Crystal record: Ta4Nb3V (P4/mmm)

The starting structure is a calculated one from the Alexandria database (agm005996727).

Structure relaxed by r2SCAN in our DFT code. Relaxed separately: PBEsol (our DFT code).

Computing times, on virtual CPUs of a shared AMD EPYC server
Method | k-points | One run
r2SCAN (our DFT code) | 11×11×3 | 59 s on 1 CPU
PBEsol (our DFT code) | 11×11×3 | 38 s on 1 CPU
r2SCAN+rVV10 (VASP) | 11×11×3 | not given
HSE06 (our DFT code) | 9×9×3 | 64 s on 6 CPUs
One run is the wall time to compute the 8-atom cell from scratch, at fixed geometry with those k-points, plus any analysis of its bands, orbitals and charges, which differs between methods.

The resistivity is only the part that phonons cause in a perfect, ordered crystal, by the Boltzmann equation with harmonic phonons and no thermal expansion. In tests, half of 74 compounds measured 1.1 to 2 times r2SCAN's value, or 1.2 to 2.1 times PBEsol's, in part from their defects. A quarter measured more, carbides often several times as much, and a few about a third less than was computed. Spin-orbit coupling is left out, and can matter with Ta: in tests with Ta, W, Re, Ir and Pt, leaving it out put the resistivity 4 to 36% low. With a mean free path under about 3 nm a real metal's resistivity begins to saturate. That is left out, and may be why PBEsol puts titanium's and vanadium's about 25% high. Vanadium's is 60% high in r2SCAN, which makes its coupling too strong. The mean over directions is the inverse of the mean conductivity, and is near a polycrystal's value.

Method | Formation energy (eV/atom) | Volume per atom (Å³) | Resistivity from phonons at 300 K (mean over directions), in μΩ cm | Bulk modulus (GPa)
r2SCAN | 0.019 | 17.47 | 24.1 | n/a
PBEsol | 0.016 | 17.05 | 21.1 | 197

It has no band gap in r2SCAN, and the states at the Fermi level are mainly Ta d and Nb d. It has none in HSE06 either.

At 0 K, r2SCAN finds no imaginary vibration in a supercell of 256 atoms.

The crystal is tetragonal (P4/mmm). Its primitive cell in POSCAR format:
Ta4Nb3V
1.0
3.2673 0 0
0 3.2673 0
0 0 13.0898
V Nb Ta
1 3 4
Direct
0.5 0.5 0.5
0.5 0.5 0
0.5 0.5 0.2559
0.5 0.5 0.7441
0 0 0.1284
0 0 0.8716
0 0 0.3841
0 0 0.6159